Relaxed structures: Ga2AlN3

Films of Ga2AlN3 with (010) faces were cut to different thicknesses. Each has the bulk's composition, and bare surfaces. Indices refer to the conventional cell of the ordered crystal (Imm2). On the cubic axes of the simpler crystal in which Al and Ga aren't told apart, (010) is of the type {110}. The in-plane lattice was held at the bulk's, and all atoms relaxed.

The (010) surface of Ga2AlN3 (Imm2), 4.7 Å film, relaxed in PBEsol (Quantum ESPRESSO):
6
Lattice="3.1538 0 0 0 4.4535 0 0 0 16.1397" pbc="T T F"
N 1.577 3.38 6.499
Ga 0 4.314 6.668
N 0 1.252 8.07
Al 1.577 2.287 8.07
Ga 0 4.314 9.471
N 1.577 3.38 9.641

The (010) surface of Ga2AlN3 (Imm2), 9.5 Å film, relaxed in PBEsol (Quantum ESPRESSO):
12
Lattice="3.1538 0 0 0 4.4535 0 0 0 20.8706" pbc="T T F"
N 1.577 3.363 6.515
Ga 0 4.287 6.711
Al 1.577 2.249 8.02
N 0 1.212 8.062
N 1.577 3.335 9.606
Ga 0 0.027 9.657
Ga 1.577 2.254 11.214
N 0 1.108 11.265
N 1.577 3.439 12.809
Al 0 0.022 12.851
Ga 1.577 2.06 14.16
N 0 1.137 14.355

The (010) surface of Ga2AlN3 (Imm2), 14.2 Å film, relaxed in PBEsol (Quantum ESPRESSO):
18
Lattice="3.1538 0 0 0 4.4535 0 0 0 25.6015" pbc="T T F"
N 1.577 3.355 6.515
Ga 0 4.278 6.711
Al 1.577 2.242 8.021
N 0 1.204 8.062
N 1.577 3.325 9.607
Ga 0 0.016 9.652
Ga 1.577 2.248 11.227
N 0 1.106 11.26
Al 0 0.012 12.801
N 1.577 3.41 12.801
N 0 1.106 14.342
Ga 1.577 2.248 14.375
Ga 0 0.016 15.949
N 1.577 3.325 15.994
N 0 1.204 17.539
Al 1.577 2.242 17.58
Ga 0 4.278 18.891
N 1.577 3.355 19.086

The (010) surface of Ga2AlN3 (Imm2), 18.9 Å film, relaxed in PBEsol (Quantum ESPRESSO):
24
Lattice="3.1538 0 0 0 4.4535 0 0 0 30.3324" pbc="T T F"
N 1.577 3.35 6.515
Ga 0 4.274 6.71
Al 1.577 2.237 8.021
N 0 1.2 8.062
N 1.577 3.321 9.607
Ga 0 0.012 9.652
Ga 1.577 2.244 11.226
N 0 1.101 11.26
Al 0 0.008 12.802
N 1.577 3.406 12.801
N 0 1.1 14.343
Ga 1.577 2.241 14.37
Ga 0 0.014 15.962
N 1.577 3.327 15.99
N 0 1.179 17.531
Al 1.577 2.235 17.531
Ga 0 0.017 19.106
N 1.577 3.328 19.072
N 0 1.094 20.725
Ga 1.577 2.238 20.68
Al 0 0.011 22.311
N 1.577 3.427 22.27
Ga 1.577 2.047 23.622
N 0 1.124 23.817
